Relaxed structures: Fe3Pt

In Fe3Pt, one Fe atom in 24 was replaced by Si or Pd. All runs used one cell of 32 atoms, in which the atoms and the lattice relaxed.

Si substituting for Fe in Fe3Pt (Pm-3m), 1 in 24, spin-polarized, relaxed in PBEsol:
{"group": "P4/mmm", "cell": {"a": 7.274, "c": 7.451}, "sites": [["Fe", "1b", 0, 0, 0.5], ["Fe", "1c", 0.5, 0.5, 0], ["Fe", "1d", 0.5, 0.5, 0.5], ["Fe", "2e", 0, 0.5, 0.5], ["Fe", "2f", 0, 0.5, 0], ["Fe", "8s", 0, 0.2494, 0.2534], ["Fe", "8t", 0.2484, 0.5, 0.2489], ["Pt", "4j", 0.2465, 0.2465, 0], ["Pt", "4k", 0.251, 0.251, 0.5], ["Si", "1a", 0, 0, 0]]}

Pd substituting for Fe in Fe3Pt (Pm-3m), 1 in 24, spin-polarized, relaxed in PBEsol:
{"group": "P4/mmm", "cell": {"a": 7.379, "c": 7.355}, "sites": [["Fe", "1b", 0, 0, 0.5], ["Fe", "1c", 0.5, 0.5, 0], ["Fe", "1d", 0.5, 0.5, 0.5], ["Fe", "2e", 0, 0.5, 0.5], ["Fe", "2f", 0, 0.5, 0], ["Fe", "8s", 0, 0.2543, 0.2495], ["Fe", "8t", 0.2514, 0.5, 0.2523], ["Pd", "1a", 0, 0, 0], ["Pt", "4j", 0.2543, 0.2543, 0], ["Pt", "4k", 0.2491, 0.2491, 0.5]]}
